Relaxed structures: TaSi4C5

One point defect at a time was put into TaSi4C5: Si vacancy (site 1 of 4); O interstitial. The perfect cell has 40 atoms. Its lattice was held, and the atoms relaxed.

A neutral Si vacancy (site 1 of 4) in TaSi4C5 (P3m1), 40-atom cell, relaxed in PBEsol (Quantum ESPRESSO):
{"group": "P3m1", "cell": {"a": 6.27, "c": 13.045}, "sites": [["C", "1a", 0, 0, 0.2553], ["C", "1a", 0, 0, 0.8432], ["C", "1b", "1/3", "2/3", 0.0715], ["C", "1b", "1/3", "2/3", 0.4364], ["C", "1c", "2/3", "1/3", 0.6406], ["C", "3d", 0.1426, 0.2851, 0.6483], ["C", "3d", 0.3336, 0.1668, 0.4479], ["C", "3d", 0.3387, 0.1693, 0.067], ["C", "3d", 0.5007, 0.0013, 0.8334], ["C", "3d", 0.5018, 0.0036, 0.2559], ["Si", "1a", 0, 0, 0.4034], ["Si", "1b", "1/3", "2/3", 0.2177], ["Si", "1c", "2/3", "1/3", 0.7871], ["Si", "3d", 0.0043, 0.5022, 0.4046], ["Si", "3d", 0.1667, 0.3334, 0.7902], ["Si", "3d", 0.3356, 0.1678, 0.2116], ["Si", "3d", 0.3375, 0.1687, 0.5923], ["Ta", "1a", 0, 0, 0.0011], ["Ta", "3d", 0.0047, 0.5024, 0.9977]]}

A neutral O interstitial in TaSi4C5 (P3m1), 40-atom cell, relaxed in PBEsol (Quantum ESPRESSO):
{"group": "P3m1", "cell": {"a": 6.27, "c": 13.045}, "sites": [["C", "1a", 0, 0, 0.256], ["C", "1a", 0, 0, 0.8325], ["C", "1b", "1/3", "2/3", 0.0854], ["C", "1b", "1/3", "2/3", 0.4499], ["C", "1c", "2/3", "1/3", 0.6369], ["C", "3d", 0.1664, 0.3329, 0.6407], ["C", "3d", 0.3316, 0.1658, 0.4501], ["C", "3d", 0.3333, 0.1666, 0.0666], ["C", "3d", 0.5019, 0.0038, 0.2605], ["C", "3d", 0.5059, 0.0119, 0.828], ["O", "1b", "1/3", "2/3", 0.9203], ["Si", "1a", 0, 0, 0.4032], ["Si", "1b", "1/3", "2/3", 0.2225], ["Si", "1b", "1/3", "2/3", 0.5959], ["Si", "1c", "2/3", "1/3", 0.7824], ["Si", "3d", 0.1669, 0.3339, 0.7868], ["Si", "3d", 0.3323, 0.1661, 0.5951], ["Si", "3d", 0.335, 0.1675, 0.2116], ["Si", "3d", 0.5012, 0.0023, 0.4057], ["Ta", "1a", 0, 0, 0.9991], ["Ta", "3d", 0.0124, 0.5062, 0.9967]]}
